Tetragonal Au2CuPS4 from first principles

This crystal was built from Ag2CuPS4 (I-4) by replacing Ag by Au.

Our DFT code relaxed the cell in r2SCAN, with our DFT code's soft PAW datasets, plane waves to 500 eV, Gaussian smearing of 0.02 eV. That geometry also served for the hybrid HSE06 (VASP). A copy was also relaxed with PBEsol (our DFT code).

Computing times, on virtual CPUs of a shared AMD EPYC server
Method | k-points | One run
r2SCAN (our DFT code) | 6×6×6 | 98 s on 1 CPU
PBEsol (our DFT code) | 6×6×6 | 41 s on 1 CPU
r2SCAN+D3(BJ) (our DFT code) | 6×6×6 | 48 s on 1 CPU
SCAN+rVV10 (VASP) | 6×6×6 | not given
DD-RSH-CAM (VASP) | 3×3×3 | not given
HSE06 (VASP) | 3×3×3 | not given
One run is the wall time to compute the 8-atom cell from scratch, at fixed geometry with those k-points, plus any analysis of its bands, orbitals and charges, which differs between methods. One run of DD-RSH-CAM (VASP) leaves out the run for its permittivity. Semilocal runs correct the energies, forces and stresses of HSE06 (VASP) for a coarse k-mesh, and a single run's time leaves them out.

A machine-learned potential finds that this structure, once disturbed, distorts and gains at least 69 meV per atom. The formation energy's elemental references include orthorhombic P and the S8 molecule. The HSE06 k-mesh is coarse, which can put its gap about 0.05 eV off.

The crystal is tetragonal (I-4). Its primitive cell in fractional coordinates:
a, b, c = 6.433, 6.433, 6.433 Å; α, β, γ = 129.01°, 129.01°, 74.99°
P 0.75 0.25 0.5
S 0.4311 0.8989 0.0674
S 0.1011 0.1685 0.5322
S 0.8315 0.3637 0.9326
S 0.6363 0.5689 0.4678
Cu 0.5 0.5 0
Au 0 0 0
Au 0.25 0.75 0.5

Cu has 4 S at 2.28 Å; P has 4 S at 2.09 Å; Au has 4 S at 2.49 to 2.53 Å.

Property | r2SCAN | HSE06 | PBEsol
Band gap (eV) | 0.57 | 1.37 | 0.23
Formation energy (eV/atom) | −0.129 | n/a | −0.096
Volume per atom (Å³) | 19.56 | n/a | 19.04
Harmonic-mean electron mass (m_e) | 0.140 | 0.179 | n/a
Harmonic-mean hole mass (m_e) | 0.71 | 0.71 | n/a
Highest TO phonon at Γ (cm⁻¹) | 442 | n/a | 432

In r2SCAN the gap is indirect; the valence edge is mainly S p and Au d; the conduction edge is mainly Au s and S s.

At 0 K, r2SCAN finds it unstable, with imaginary vibration at the zone centre (down to 32i cm⁻¹).